Monoclinic GeSn3Si2N8 from first principles

GeSn3Si2N8 was modelled from GeSi5N8 (I-4; itself made from Si3N4 by substitution) by replacing 60% of the Si by Sn in an ordered pattern.

The geometry is from PBEsol (GPAW, 850 eV cutoff) under symmetry constraints. Single-point runs followed with the hybrid HSE06@PBE (GPAW). Values from the machine-learned potential SevenNet-l3i5 follow a separate relaxation.

Computing times, on virtual CPUs of a shared server
Method | k-points | One run
PBEsol (GPAW) | 5×5×5 | 4.5 min on 6 CPUs
HSE06@PBE (GPAW) | 3×3×3 | 5.6 min on 4 CPUs
SevenNet-l3i5 | n/a | 1.1 s on 1 CPU
One run is the wall time to compute the 14-atom cell from scratch, at fixed geometry with those k-points, plus any analysis of its bands, orbitals and charges, which differs between methods.

Property | Method and value
Band gap (eV) | PBEsol gives 1.06, HSE06@PBE gives 2.35
Formation energy (eV/atom) | PBEsol gives −0.254, SevenNet-l3i5 gives −0.179
Volume per atom (Å³) | PBEsol gives 12.30, SevenNet-l3i5 gives 12.85
Bulk modulus (GPa) | SevenNet-l3i5 gives 150
Harmonic-mean electron mass (m_e) | PBEsol gives 0.211
Harmonic-mean hole mass (m_e) | PBEsol gives 1.45

In PBEsol the gap is indirect; the valence edge is mainly N p; the conduction edge is mainly N s and Sn s.

At 0 K, SevenNet-l3i5 finds no imaginary vibration at the zone centre.

Monoclinic, C2 (No. 5), with a = 9.760 Å, b = 7.140 Å, c = 6.799 Å, β = 133.4°
N 4c (0.459, 0.381, 0.189), 4c (0.228, 0.166, 0.235), 4c (0.247, 0.578, 0.252), 4c (0.040, 0.381, 0.769)
Si 4c (0.242, 0.374, 0.108)
Sn 4c (0.097, 0.628, 0.351), 2b (0, 0.205, 1/2)
Ge 2a (0, 0.027, 0)

Si has 4 N at 1.72 to 1.79 Å; Sn has 4 N at 2.01 to 2.07 Å; Ge has 4 N at 1.90 Å.